Relaxed structures: Ti2SiN

Biaxial strain was applied to Ti2SiN in the (11-20) plane. Positive strain is tensile. Indices refer to the conventional cell of the ordered crystal (R-3m). The atoms and the rest of the lattice relaxed, so that the only stress is the imposed one.

Ti2SiN (R-3m), unstable to distortion according to a learned potential, relaxed in PBE (Quantum ESPRESSO):
{"group": "R-3m", "cell": {"a": 2.992, "c": 19.579}, "sites": [["N", "3b", 0, 0, 0.5], ["Si", "3a", 0, 0, 0], ["Ti", "6c", 0, 0, 0.2258]]}

Ti2SiN (R-3m), +0.75% biaxial strain in the (11-20) plane, relaxed in r2SCAN (VASP):
{"group": "C2/m", "cell": {"a": 5.207, "b": 2.964, "c": 6.786, "beta": 104.82}, "sites": [["N", "2d", 0, 0.5, 0.5], ["Si", "2a", 0, 0, 0], ["Ti", "4i", 0.2273, 0, 0.6778]]}

Ti2SiN (R-3m), +0.75% biaxial strain in the (11-20) plane, relaxed in PBE (Quantum ESPRESSO):
{"group": "C2/m", "cell": {"a": 5.22, "b": 2.97, "c": 6.802, "beta": 104.82}, "sites": [["N", "2d", 0, 0.5, 0.5], ["Si", "2a", 0, 0, 0], ["Ti", "4i", 0.2271, 0, 0.677]]}

Ti2SiN (R-3m), +1.5% biaxial strain in the (11-20) plane, relaxed in r2SCAN (VASP):
{"group": "C2/m", "cell": {"a": 5.246, "b": 2.945, "c": 6.837, "beta": 104.82}, "sites": [["N", "2d", 0, 0.5, 0.5], ["Si", "2a", 0, 0, 0], ["Ti", "4i", 0.2287, 0, 0.6772]]}

Ti2SiN (R-3m), +1.5% biaxial strain in the (11-20) plane, relaxed in PBE (Quantum ESPRESSO):
{"group": "C2/m", "cell": {"a": 5.259, "b": 2.951, "c": 6.853, "beta": 104.82}, "sites": [["N", "2d", 0, 0.5, 0.5], ["Si", "2a", 0, 0, 0], ["Ti", "4i", 0.2284, 0, 0.6765]]}

Ti2SiN (R-3m), +2.25% biaxial strain in the (11-20) plane, relaxed in r2SCAN (VASP):
{"group": "C2/m", "cell": {"a": 5.285, "b": 2.927, "c": 6.887, "beta": 104.82}, "sites": [["N", "2d", 0, 0.5, 0.5], ["Si", "2a", 0, 0, 0], ["Ti", "4i", 0.2299, 0, 0.6767]]}

Ti2SiN (R-3m), +2.25% biaxial strain in the (11-20) plane, relaxed in PBE (Quantum ESPRESSO):
{"group": "C2/m", "cell": {"a": 5.298, "b": 2.934, "c": 6.904, "beta": 104.82}, "sites": [["N", "2d", 0, 0.5, 0.5], ["Si", "2a", 0, 0, 0], ["Ti", "4i", 0.2295, 0, 0.6759]]}

Ti2SiN (R-3m), +2.25% biaxial strain in the (11-20) plane, other dimensions held, relaxed in r2SCAN (VASP):
{"group": "C2/m", "cell": {"a": 5.285, "b": 2.984, "c": 6.887, "beta": 104.82}, "sites": [["N", "2d", 0, 0.5, 0.5], ["Si", "2a", 0, 0, 0], ["Ti", "4i", 0.2276, 0, 0.6758]]}

Ti2SiN (R-3m), +2.25% biaxial strain in the (11-20) plane, other dimensions held, relaxed in PBE (Quantum ESPRESSO):
{"group": "C2/m", "cell": {"a": 5.298, "b": 2.991, "c": 6.904, "beta": 104.82}, "sites": [["N", "2d", 0, 0.5, 0.5], ["Si", "2a", 0, 0, 0], ["Ti", "4i", 0.2272, 0, 0.675]]}
